Computed properties of La4SiO8 (C2/m)

This crystal was derived from Y4SiO8 (C2/m; itself made from Ga4GeO8 by substitution) by replacing Y by La.

We optimised the atoms and lattice with plane-wave r2SCAN in VASP, keeping the symmetry. We then ran the hybrid HSE06 (VASP) on the result. For comparison we relaxed it with PBEsol (VASP) and the machine-learned potential SevenNet-0.

Computing times, on virtual CPUs of a shared Intel Xeon server
Method | k-points | One run
r2SCAN (VASP) | 7×7×7 | 5.8 min on 12 CPUs
PBEsol (VASP) | 7×7×7 | 7.5 min on 6 CPUs
HSE06 (VASP) | 4×4×4 | 35 min on 16 CPUs
SevenNet-0 | n/a | under 1 s on 1 CPU
One run is the wall time to compute the 13-atom cell from scratch, at fixed geometry with those k-points, plus any analysis of its bands, orbitals and charges, which differs between methods.

A machine-learned potential finds that this structure, once disturbed, distorts and gains at least 231 meV per atom.

The crystal is monoclinic (C2/m). Its primitive cell in POSCAR format:
La4SiO8
1.0
0 -3.5601 0
-7.4115 1.78 -0.0619
-0.9287 1.78 -8.0702
O Si La
8 1 4
Direct
0.877 0.4818 0.2722
0.123 0.5182 0.7278
0.4081 0.8359 0.9802
0.5919 0.1641 0.0198
0.661 0.8295 0.4926
0.926 0.0533 0.7988
0.074 0.9467 0.2012
0.339 0.1705 0.5074
0 0 0
0.4632 0.6741 0.2522
0.5368 0.3259 0.7478
0.7423 0.1607 0.3239
0.2577 0.8393 0.6761

Si has 6 O at 1.63 to 2.17 Å.

At 0 K, SevenNet-0 finds it unstable, with imaginary vibration at the zone centre (down to 454i cm⁻¹).

Method | Band gap (eV) | Formation energy (eV/atom) | Volume per atom (Å³) | Harmonic-mean electron mass (m_e)
r2SCAN | 3.22 | −3.353 | 16.36 | 0.633
HSE06 | 4.25 | n/a | n/a | n/a
PBEsol | 2.70 | −3.163 | 16.04 | 0.628
SevenNet-0 | n/a | −3.118 | 16.59 | n/a

In r2SCAN the valence edge is mainly O p. mBJ in the program VASP has no result, as it failed a test of convergence.